Relaxed structures: LaScAl2O6

In LaScAl2O6, every La atom was replaced by Ga, Y, In or Lu. Each began in the structure of LaScAl2O6, and the atoms and the lattice relaxed within its symmetry.

YScAl2O6 (Imm2), relaxed in PBEsol (VASP):
{"group": "Imm2", "cell": {"a": 5.168, "b": 7.38, "c": 5.131}, "sites": [["Al", "4d", 0, 0.2518, 0.5005], ["O", "2a", 0, 0, 0.3768], ["O", "2b", 0, 0.5, 0.5957], ["O", "8e", 0.2405, 0.1896, 0.7604], ["Sc", "2a", 0, 0, 0.9687], ["Y", "2b", 0, 0.5, 0.0164]]}

InScAl2O6 (Imm2), relaxed in PBEsol (VASP):
{"group": "Imm2", "cell": {"a": 5.185, "b": 7.461, "c": 5.037}, "sites": [["Al", "4d", 0, 0.2483, 0.4996], ["In", "2b", 0, 0.5, 0.0277], ["O", "2a", 0, 0, 0.3688], ["O", "2b", 0, 0.5, 0.6215], ["O", "8e", 0.2468, 0.1825, 0.7536], ["Sc", "2a", 0, 0, 0.9684]]}

LuScAl2O6 (Imm2), held on the lattice of LaScAl2O6, relaxed in PBEsol (VASP):
{"group": "Imm2", "cell": {"a": 5.291, "b": 7.399, "c": 5.216}, "sites": [["Al", "4d", 0, 0.2518, 0.5008], ["Lu", "2b", 0, 0.5, 0.024], ["O", "2a", 0, 0, 0.3716], ["O", "2b", 0, 0.5, 0.6082], ["O", "8e", 0.2429, 0.1856, 0.7572], ["Sc", "2a", 0, 0, 0.9658]]}
